Relaxed structures: CuGa4Al

One point defect at a time was put into CuGa4Al: Al vacancy; Cu vacancy; Cu interstitial. The perfect cell has 24 atoms. Its lattice was held, and the atoms relaxed.

A neutral Al vacancy in CuGa4Al (I4/mcm), 24-atom cell, relaxed in r2SCAN (VASP):
{"group": "P4/m", "cell": {"a": 6.234, "c": 10.132}, "sites": [["Al", "1b", 0, 0, 0.5], ["Al", "1c", 0.5, 0.5, 0], ["Al", "1d", 0.5, 0.5, 0.5], ["Cu", "2g", 0, 0, 0.2543], ["Cu", "2h", 0.5, 0.5, 0.2472], ["Ga", "8l", 0.1451, 0.3299, 0.1333], ["Ga", "8l", 0.1503, 0.6457, 0.3575]]}

A neutral Al vacancy in CuGa4Al (I4/mcm), 24-atom cell, relaxed in PBEsol (GPAW):
{"group": "P4/m", "cell": {"a": 6.232, "c": 10.185}, "sites": [["Al", "1b", 0, 0, 0.5], ["Al", "1c", 0.5, 0.5, 0], ["Al", "1d", 0.5, 0.5, 0.5], ["Cu", "2g", 0, 0, 0.2552], ["Cu", "2h", 0.5, 0.5, 0.2465], ["Ga", "8l", 0.1436, 0.3281, 0.1326], ["Ga", "8l", 0.1514, 0.6457, 0.3573]]}

A neutral Cu vacancy in CuGa4Al (I4/mcm), 24-atom cell, relaxed in r2SCAN (VASP):
{"group": "P422", "cell": {"a": 6.234, "c": 10.132}, "sites": [["Al", "2g", 0, 0, 0.2528], ["Al", "2h", 0.5, 0.5, 0.2523], ["Cu", "1a", 0, 0, 0], ["Cu", "1c", 0.5, 0.5, 0], ["Cu", "1d", 0.5, 0.5, 0.5], ["Ga", "8p", 0.147, 0.3345, 0.6078], ["Ga", "8p", 0.1508, 0.3518, 0.8879]]}

A neutral Cu vacancy in CuGa4Al (I4/mcm), 24-atom cell, relaxed in PBEsol (GPAW):
{"group": "P422", "cell": {"a": 6.232, "c": 10.185}, "sites": [["Al", "2g", 0, 0, 0.2522], ["Al", "2h", 0.5, 0.5, 0.2525], ["Cu", "1a", 0, 0, 0], ["Cu", "1c", 0.5, 0.5, 0], ["Cu", "1d", 0.5, 0.5, 0.5], ["Ga", "8p", 0.1471, 0.3354, 0.6079], ["Ga", "8p", 0.1513, 0.3513, 0.888]]}

A neutral Cu interstitial in CuGa4Al (I4/mcm), 24-atom cell, relaxed in r2SCAN (VASP):
{"group": "Amm2", "cell": {"a": 10.132, "b": 8.816, "c": 8.816}, "sites": [["Al", "4d", 0, 0.245, 0.7479], ["Al", "4e", 0.5, 0.2437, 0.7434], ["Cu", "2a", 0, 0, 0.3747], ["Cu", "8f", 0.2548, 0.2421, 0.753], ["Ga", "4c", 0.1324, 0, 0.8577], ["Ga", "4c", 0.1498, 0, 0.1482], ["Ga", "4c", 0.3631, 0, 0.6417], ["Ga", "4c", 0.3668, 0, 0.3399], ["Ga", "8f", 0.1535, 0.1641, 0.5061], ["Ga", "8f", 0.368, 0.1472, 0.9972]]}

A neutral Cu interstitial in CuGa4Al (I4/mcm), 24-atom cell, relaxed in PBEsol (GPAW):
{"group": "Amm2", "cell": {"a": 10.185, "b": 8.814, "c": 8.814}, "sites": [["Al", "4d", 0, 0.245, 0.7473], ["Al", "4e", 0.5, 0.2456, 0.7443], ["Cu", "2a", 0, 0, 0.3725], ["Cu", "8f", 0.2553, 0.244, 0.7527], ["Ga", "4c", 0.1341, 0, 0.8542], ["Ga", "4c", 0.1499, 0, 0.1467], ["Ga", "4c", 0.363, 0, 0.6449], ["Ga", "4c", 0.3657, 0, 0.3433], ["Ga", "8f", 0.1528, 0.164, 0.506], ["Ga", "8f", 0.3676, 0.1477, 0.9973]]}
